Relaxed structures: BaHfO2Cl2

In BaHfO2Cl2, every Hf atom was replaced by Zr or Sn. Each began in the structure of BaHfO2Cl2, and the atoms and the lattice relaxed within its symmetry.

BaZrO2Cl2 (P4mm), unstable to distortion according to a learned potential, relaxed in PBEsol (VASP):
{"group": "P4mm", "cell": {"a": 3.792, "c": 7.797}, "sites": [["Ba", "1b", 0.5, 0.5, 0.1974], ["Cl", "1a", 0, 0, 0.3773], ["Cl", "1b", 0.5, 0.5, 0.651], ["O", "2c", 0, 0.5, 0.9598], ["Zr", "1a", 0, 0, 0.8545]]}
